Relaxed structures: CeNi

A uniaxial stress strained CeNi along [010]. Positive strain is tensile. The atoms and the rest of the lattice relaxed, so that the only stress is the imposed one.

CeNi (Cmcm), relaxed in r2SCAN (our DFT code):
{"group": "Cmcm", "cell": {"a": 3.531, "b": 10.888, "c": 4.173}, "sites": [["Ce", "4c", 0, 0.1344, 0.75], ["Ni", "4c", 0, 0.4199, 0.75]]}

CeNi (Cmcm), relaxed in PBEsol (VASP):
{"group": "Cmcm", "cell": {"a": 3.489, "b": 10.577, "c": 4.135}, "sites": [["Ce", "4c", 0, 0.1404, 0.75], ["Ni", "4c", 0, 0.4243, 0.75]]}

CeNi (Cmcm), -0.5% uniaxial strain along [010], relaxed in r2SCAN (our DFT code):
{"group": "Cmcm", "cell": {"a": 3.533, "b": 10.84, "c": 4.184}, "sites": [["Ce", "4c", 0, 0.1346, 0.75], ["Ni", "4c", 0, 0.4197, 0.75]]}

CeNi (Cmcm), -0.5% uniaxial strain along [010], relaxed in PBEsol (VASP):
{"group": "Cmcm", "cell": {"a": 3.494, "b": 10.525, "c": 4.147}, "sites": [["Ce", "4c", 0, 0.1404, 0.75], ["Ni", "4c", 0, 0.4241, 0.75]]}

CeNi (Cmcm), +0.5% uniaxial strain along [010], relaxed in r2SCAN (our DFT code):
{"group": "Cmcm", "cell": {"a": 3.527, "b": 10.949, "c": 4.16}, "sites": [["Ce", "4c", 0, 0.1343, 0.75], ["Ni", "4c", 0, 0.4201, 0.75]]}

CeNi (Cmcm), +0.5% uniaxial strain along [010], relaxed in PBEsol (VASP):
{"group": "Cmcm", "cell": {"a": 3.484, "b": 10.631, "c": 4.122}, "sites": [["Ce", "4c", 0, 0.1403, 0.75], ["Ni", "4c", 0, 0.4246, 0.75]]}

CeNi (Cmcm), +1% uniaxial strain along [010], relaxed in r2SCAN (our DFT code):
{"group": "Cmcm", "cell": {"a": 3.524, "b": 11.003, "c": 4.151}, "sites": [["Ce", "4c", 0, 0.1341, 0.75], ["Ni", "4c", 0, 0.4203, 0.75]]}

CeNi (Cmcm), +1% uniaxial strain along [010], relaxed in PBEsol (VASP):
{"group": "Cmcm", "cell": {"a": 3.479, "b": 10.684, "c": 4.109}, "sites": [["Ce", "4c", 0, 0.1403, 0.75], ["Ni", "4c", 0, 0.4249, 0.75]]}

CeNi (Cmcm), +1% uniaxial strain along [010], other dimensions held, relaxed in r2SCAN (our DFT code):
{"group": "Cmcm", "cell": {"a": 3.53, "b": 11.003, "c": 4.173}, "sites": [["Ce", "4c", 0, 0.1336, 0.75], ["Ni", "4c", 0, 0.4201, 0.75]]}

CeNi (Cmcm), +1% uniaxial strain along [010], other dimensions held, relaxed in PBEsol (VASP):
{"group": "Cmcm", "cell": {"a": 3.489, "b": 10.684, "c": 4.134}, "sites": [["Ce", "4c", 0, 0.1394, 0.75], ["Ni", "4c", 0, 0.4242, 0.75]]}
